Relaxed structures: BaCa3Ge2

Films of BaCa3Ge2 were cut with (010) or (110) faces. Each has the bulk's composition, and bare surfaces. Indices refer to the conventional cell of the ordered crystal (Pmc21). The in-plane lattice was held at the bulk's, and all atoms relaxed.

BaCa3Ge2 (Pmc21), relaxed in r2SCAN+D3(BJ):
{"group": "Pmc2_1", "cell": {"a": 4.942, "b": 9.027, "c": 8.109}, "sites": [["Ba", "2a", 0, 0.0742, 0.9988], ["Ca", "2a", 0, 0.3338, 0.6268], ["Ca", "2b", 0.5, 0.182, 0.3334], ["Ca", "2b", 0.5, 0.4313, 0.9474], ["Ge", "2a", 0, 0.3602, 0.2543], ["Ge", "2b", 0.5, 0.155, 0.7141]]}

The (010) surface of BaCa3Ge2 (Pmc21), 9.0 Å film, relaxed in HSE06:
12
Lattice="8.1965 0 0 0 4.9825 0 0 0 20.7744" pbc="T T F"
Ca 4.217 2.491 6.692
Ca 0.798 0 7.131
Ge 5.952 0 7.284
Ge 1.777 2.491 8.71
Ca 6.927 2.491 8.662
Ba 3.892 0 9.738
Ba 7.99 0 11.036
Ca 2.829 2.491 12.112
Ge 5.875 2.491 12.064
Ge 1.854 0 13.491
Ca 4.896 0 13.643
Ca 0.119 2.491 14.083

The (010) surface of BaCa3Ge2 (Pmc21), 9.0 Å film, relaxed in PBEsol:
12
Lattice="8.0492 0 0 0 4.9205 0 0 0 20.7744" pbc="T T F"
Ca 4.13 2.46 6.741
Ca 0.798 0 7.183
Ge 5.838 0 7.321
Ca 6.782 2.46 8.732
Ge 1.746 2.46 8.774
Ba 3.846 0 9.77
Ba 7.871 0 11.004
Ca 2.757 2.46 12.042
Ge 5.77 2.46 12.001
Ge 1.813 0 13.453
Ca 4.823 0 13.592
Ca 0.105 2.46 14.034

The (010) surface of BaCa3Ge2 (Pmc21), 9.0 Å film, relaxed in r2SCAN:
12
Lattice="8.1854 0 0 0 4.974 0 0 0 20.7744" pbc="T T F"
Ca 4.227 2.487 6.712
Ca 0.792 0 7.135
Ge 5.947 0 7.325
Ge 1.771 2.487 8.7
Ca 6.924 2.487 8.686
Ba 3.871 0 9.753
Ba 7.964 0 11.021
Ca 2.831 2.487 12.088
Ge 5.864 2.487 12.075
Ge 1.854 0 13.45
Ca 4.884 0 13.64
Ca 0.135 2.487 14.062

The (010) surface of BaCa3Ge2 (Pmc21), 9.0 Å film, relaxed in r2SCAN+D3(BJ):
12
Lattice="8.1089 0 0 0 4.9417 0 0 0 20.7744" pbc="T T F"
Ca 4.182 2.471 6.711
Ca 0.793 0 7.146
Ge 5.886 0 7.319
Ge 1.755 2.471 8.729
Ca 6.846 2.471 8.711
Ba 3.85 0 9.765
Ba 7.904 0 11.009
Ge 5.809 2.471 12.045
Ca 2.791 2.471 12.063
Ge 1.832 0 13.455
Ca 4.847 0 13.628
Ca 0.128 2.471 14.063

The (110) surface of BaCa3Ge2 (Pmc21), 8.6 Å film, relaxed in r2SCAN+D3(BJ):
24
Lattice="8.1089 0 0 0 10.2913 0 0 0 21.0419" pbc="T T F"
Ba 0.414 9.774 6.555
Ca 3.333 4.748 7.066
Ca 6.661 2.607 7.495
Ca 5.162 7.7 7.654
Ge 1.574 2.389 7.765
Ge 2.206 7.439 8.009
Ge 5.98 10.235 8.895
Ca 0.695 5.102 8.961
Ge 5.864 5.123 8.982
Ca 2.954 10.129 8.955
Ba 3.979 2.883 10.308
Ca 7.801 8.232 10.313
Ba 8.034 1.834 10.734
Ca 3.746 6.777 10.729
Ge 1.925 4.774 12.147
Ca 7.009 4.88 12.087
Ge 1.809 9.886 12.06
Ca 4.75 9.907 12.081
Ge 6.26 7.57 13.033
Ge 5.628 2.329 13.277
Ca 1.107 7.309 13.388
Ca 2.607 2.11 13.547
Ca 7.387 10.261 13.976
Ba 4.469 5.235 14.487
